Crystal record: RuCo5O8 (Cm)

The starting structure is Materials Project mp-35690.

VASP relaxed the atoms and the lattice in PBE+U, with PBE PAW potentials (O, Co, Ru_pv), a 520 eV cutoff, Gaussian smearing of 0.05 eV, U = 3.32 eV on Co d and 5×5×5 k-points along the computed cell's own vectors. r2SCAN was run once at that geometry, with no U, from the same starting spins. The spins are collinear and spin–orbit coupling is left out, so no moment has an orbital part. An atom's moment is the part within a sphere round it, so the atoms' moments needn't add up to the cell's. In a test, such moments on V to Ni lay typically 0.2 to 0.4 μB from measured ordered moments. In a test, a search of spin orders like the one below ended with antiparallel spins for three in four known antiferromagnets, and with parallel ones for seven in eight ferromagnets.

Computing times, on virtual CPUs of a shared Intel Xeon server
Method | k-points | Work | Runs | Total CPU time
PBE+U (VASP) | 5×5×5 | 1 cell of 14 atoms, relaxed | 25 | 10 h
r2SCAN (VASP) | 5×5×5 | 1 cell of 14 atoms, fixed geometry | 1 | 76 min
A total includes any relaxation, mostly from another method's geometry, and further runs for band edges, spin states, other properties or references, whose cells and meshes can differ.

The relaxed crystal lies within 0.1 Å of the higher symmetry C2/m. In a test of crystals so near a higher symmetry, about one in twenty had stopped over 1 meV per atom short of its minimum. In a metal, r2SCAN tends to overstate moments. The PBE+U formation energy is against the pure elements, each relaxed by the same method but with no U on Co. It includes the fitted corrections of Wang et al. (2021) that the Materials Project uses: −0.687 eV for each O and −1.638 eV for each Co. In a test on known compounds, such values lay typically 0.05 eV per atom from measured enthalpies, and over 0.18 in one case of ten. It doesn't show whether the crystal is stable against other compounds.

The crystal is monoclinic, Cm (No. 8), with a = 10.277 Å, b = 5.950 Å, c = 6.029 Å, β = 124.1°. These and the sites are of the conventional cell, and the computed one has 14 atoms.

Element | Site | Position | Spin moment in PBE+U (μB) | Spin moment in r2SCAN (μB)
O | 2a | 0.7308, 0, 0.7401 | −0.01 | 0.06
O | 4b | 0.4987, 0.2308, 0.7329 | −0.04 | −0.01
O | 2a | 0.7268, 0, 0.2012 | 0.08 | 0.14
O | 2a | 0.2731, 0, 0.7987 | 0.02 | 0.02
O | 4b | 0.0004, 0.2687, 0.2660 | −0.08 | −0.12
O | 2a | 0.2673, 0, 0.2565 | −0.06 | −0.04
Co | 2a | 0.8632, 0, 0.5973 | 2.63 | 2.60
Co | 4b | 0.2506, 0.2496, 0.0011 | 2.59 | 2.59
Co | 2a | 0.5000, 0, 0.0005 | −2.34 | −2.31
Co | 2a | 0.1393, 0, 0.4055 | −2.68 | −2.63
Ru | 2a | 0.5001, 0, 0.5003 | −1.69 | −1.80

Property | Method and value
Net spin moment of the 14-atom cell | PBE+U gives 0.82 μB, r2SCAN gives 0.89 μB
Formation energy | PBE+U gives −1.351 eV/atom
Volume | PBE+U gives 10.91 Å³ per atom

In PBE+U the state given has antiparallel spins that don't cancel, and no gap or one of under 0.1 eV. Its spins started with sizes of 4 μB on Co and 2 μB on Ru. The crystal was first relaxed from a start with parallel spins, and two other patterns of signs were then tried at that geometry. The lower lay 156 meV per atom of Co or Ru below the first state, so it was relaxed in its turn and is the one given. The first had parallel spins, with a net moment of 18.18 μB for this cell. An order that wasn't tried may lie lower. The relaxation kept the symmetry of the atoms and their starting spins. Any distortions of under 0.02 Å were then averaged out. The crystal started in the space group C2/m and ended in Cm. That change may belong to this one state at 0 K, and need not be seen in a sample.